Crystal record: Ba2ScAsS5O (I4mm)

Ba2ScAsS5O was built from Ba2ScAsO6 (Fm-3m) by replacing 83.3% of the O by S in an ordered pattern.

How was it computed?
Our DFT code relaxed the cell in r2SCAN, with our DFT code's soft PAW datasets, plane waves to 500 eV, Gaussian smearing of 0.1 eV. That geometry also served for rVV10 (VASP). A copy was also relaxed with PBEsol (our DFT code).

Computing times, on virtual CPUs of a shared AMD EPYC server
Method | k-points | One run
r2SCAN (our DFT code) | 7×7×7 | 1.7 min on 1 CPU
r2SCAN (VASP) | 7×7×7 | not given
PBEsol (our DFT code) | 7×7×7 | 68 s on 1 CPU
rVV10 (VASP) | 7×7×7 | not given
SCAN (VASP) | 7×7×7 | not given
HSE06 (our DFT code) | 4×4×4 | 1.9 min on 2 CPUs
One run is the wall time to compute the 10-atom cell from scratch, at fixed geometry with those k-points, plus any analysis of its bands, orbitals and charges, which differs between methods.

A machine-learned potential finds that this structure, once disturbed, distorts and gains at least 130 meV per atom. The formation energy's elemental references include the S8 molecule. The density of states is a broadened average over interpolated bands, and can be 20% or more from the value at the Fermi level itself.

Where are the atoms?
Tetragonal, I4mm (No. 107), with a = 7.044 Å, c = 8.806 Å
S 8c (0.242, 0.242, 0.487), 2a (0, 0, 0.758)
O 2a (0, 0, 0.269)
Sc 2a (0, 0, 0.047)
As 2a (0, 0, 0.480)
Ba 4b (0, 1/2, 0.249)

What does the calculation predict?
Property | r2SCAN | PBEsol | rVV10
Formation energy (eV/atom) | −1.615 | −1.479 | n/a
Volume per atom (Å³) | 21.85 | 21.20 | n/a
Density of states within 0.4 eV of E_F (states/eV per atom) | 0.42 | 0.47 | 0.49

It has no band gap in r2SCAN, and the states at the Fermi level are mainly S p. Local-orbital vdW-DF2 in the program SIESTA disagrees on the volume per atom, giving 25.15 Å³.

What is known of its stability?
At 0 K, PBEsol finds it unstable, with imaginary vibration at the zone centre (down to 93i cm⁻¹).